Relaxed structures: Zr2InGa2

One point defect at a time was put into Zr2InGa2: In-on-Ga antisite; Zr vacancy; Zr interstitial. The perfect cell has 30 atoms. Its lattice was held, and the atoms relaxed.

A neutral In-on-Ga antisite in Zr2InGa2 (P4/mbm), 30-atom cell, relaxed in r2SCAN:
{"group": "Amm2", "cell": {"a": 11.978, "b": 9.845, "c": 9.845}, "sites": [["Ga", "2a", 0, 0, 0.1298], ["Ga", "4c", 0.3329, 0, 0.8771], ["Ga", "4c", 0.3337, 0, 0.1235], ["Ga", "4d", 0, 0.1234, 0.5008], ["Ga", "8f", 0.3371, 0.1233, 0.4988], ["In", "2a", 0, 0, 0.8734], ["In", "4d", 0, 0.2453, 0.2484], ["In", "8f", 0.3344, 0.2497, 0.7501], ["Zr", "2b", 0.5, 0, 0.3215], ["Zr", "2b", 0.5, 0, 0.6786], ["Zr", "4c", 0.1691, 0, 0.3249], ["Zr", "4c", 0.1732, 0, 0.6698], ["Zr", "4e", 0.5, 0.1751, 0.9993], ["Zr", "8f", 0.1707, 0.1803, 0.0034]]}

A neutral In-on-Ga antisite in Zr2InGa2 (P4/mbm), 30-atom cell, relaxed in PBEsol:
{"group": "Amm2", "cell": {"a": 11.84, "b": 9.781, "c": 9.781}, "sites": [["Ga", "2a", 0, 0, 0.1299], ["Ga", "4c", 0.3327, 0, 0.8767], ["Ga", "4c", 0.3336, 0, 0.1238], ["Ga", "4d", 0, 0.1238, 0.5007], ["Ga", "8f", 0.3371, 0.1236, 0.4988], ["In", "2a", 0, 0, 0.8732], ["In", "4d", 0, 0.2454, 0.2484], ["In", "8f", 0.3344, 0.2496, 0.7501], ["Zr", "2b", 0.5, 0, 0.322], ["Zr", "2b", 0.5, 0, 0.6782], ["Zr", "4c", 0.169, 0, 0.3254], ["Zr", "4c", 0.173, 0, 0.6692], ["Zr", "4e", 0.5, 0.1745, 0.9992], ["Zr", "8f", 0.1705, 0.1798, 0.0035]]}

A neutral Zr vacancy in Zr2InGa2 (P4/mbm), 30-atom cell, relaxed in r2SCAN:
{"group": "Amm2", "cell": {"a": 11.978, "b": 9.845, "c": 9.845}, "sites": [["Ga", "2b", 0.5, 0, 0.1234], ["Ga", "2b", 0.5, 0, 0.8778], ["Ga", "4c", 0.159, 0, 0.8711], ["Ga", "4c", 0.1693, 0, 0.1232], ["Ga", "4e", 0.5, 0.1236, 0.5004], ["Ga", "8f", 0.1627, 0.1227, 0.5019], ["In", "4e", 0.5, 0.2493, 0.2504], ["In", "8f", 0.165, 0.2499, 0.2499], ["Zr", "2a", 0, 0, 0.3274], ["Zr", "4c", 0.3332, 0, 0.3251], ["Zr", "4c", 0.3367, 0, 0.6778], ["Zr", "4d", 0, 0.1723, 0.9993], ["Zr", "8f", 0.3308, 0.1782, 0.9983]]}

A neutral Zr vacancy in Zr2InGa2 (P4/mbm), 30-atom cell, relaxed in PBEsol:
{"group": "Amm2", "cell": {"a": 11.84, "b": 9.781, "c": 9.781}, "sites": [["Ga", "2b", 0.5, 0, 0.1237], ["Ga", "2b", 0.5, 0, 0.8774], ["Ga", "4c", 0.1582, 0, 0.869], ["Ga", "4c", 0.1691, 0, 0.1226], ["Ga", "4e", 0.5, 0.124, 0.5001], ["Ga", "8f", 0.1617, 0.123, 0.5032], ["In", "4e", 0.5, 0.2494, 0.2502], ["In", "8f", 0.1654, 0.2489, 0.2505], ["Zr", "2a", 0, 0, 0.3268], ["Zr", "4c", 0.333, 0, 0.3257], ["Zr", "4c", 0.3365, 0, 0.677], ["Zr", "4d", 0, 0.1717, 0.9998], ["Zr", "8f", 0.3305, 0.1776, 0.9982]]}

A neutral Zr interstitial in Zr2InGa2 (P4/mbm), 30-atom cell, relaxed in r2SCAN:
{"group": "P4/m", "cell": {"a": 6.961, "c": 11.978}, "sites": [["Ga", "4j", 0.1157, 0.366, 0], ["Ga", "8l", 0.1146, 0.3596, 0.332], ["In", "1b", 0, 0, 0.5], ["In", "1c", 0.5, 0.5, 0], ["In", "2g", 0, 0, 0.2473], ["In", "2h", 0.5, 0.5, 0.3253], ["Zr", "1a", 0, 0, 0], ["Zr", "4k", 0.1973, 0.6404, 0.5], ["Zr", "8l", 0.1868, 0.6571, 0.1617]]}

A neutral Zr interstitial in Zr2InGa2 (P4/mbm), 30-atom cell, relaxed in PBEsol:
{"group": "P4/m", "cell": {"a": 6.916, "c": 11.84}, "sites": [["Ga", "4j", 0.1157, 0.3651, 0], ["Ga", "8l", 0.1139, 0.3572, 0.3324], ["In", "1b", 0, 0, 0.5], ["In", "1c", 0.5, 0.5, 0], ["In", "2g", 0, 0, 0.246], ["In", "2h", 0.5, 0.5, 0.3251], ["Zr", "1a", 0, 0, 0], ["Zr", "4k", 0.1976, 0.6384, 0.5], ["Zr", "8l", 0.1868, 0.6562, 0.1618]]}
